Relaxed structures: Hg2Cd

In Hg2Cd, every Hg atom was replaced by Ti, Ag, In or Hf. Each began in the structure of Hg2Cd, and the atoms and the lattice relaxed within its symmetry.

Hg2Cd (I4/mmm), unstable to distortion according to a learned potential, relaxed in PBEsol (VASP) (doubtful):
{"group": "I4/mmm", "cell": {"a": 3.932, "c": 8.719}, "sites": [["Cd", "2a", 0, 0, 0], ["Hg", "4e", 0, 0, 0.3333]]}

Ag2Cd (I4/mmm), unstable to distortion according to a learned potential, relaxed in PBEsol (VASP) (doubtful):
{"group": "I4/mmm", "cell": {"a": 3.354, "c": 9.413}, "sites": [["Ag", "4e", 0, 0, 0.3314], ["Cd", "2a", 0, 0, 0]]}

In2Cd (I4/mmm), relaxed in PBEsol (VASP) (doubtful):
{"group": "I4/mmm", "cell": {"a": 3.781, "c": 10.341}, "sites": [["Cd", "2a", 0, 0, 0], ["In", "4e", 0, 0, 0.3366]]}

In2Cd (I4/mmm), held on the lattice of Hg2Cd, relaxed in PBEsol (VASP) (doubtful):
{"group": "I4/mmm", "cell": {"a": 3.933, "c": 8.714}, "sites": [["Cd", "2a", 0, 0, 0], ["In", "4e", 0, 0, 0.3331]]}
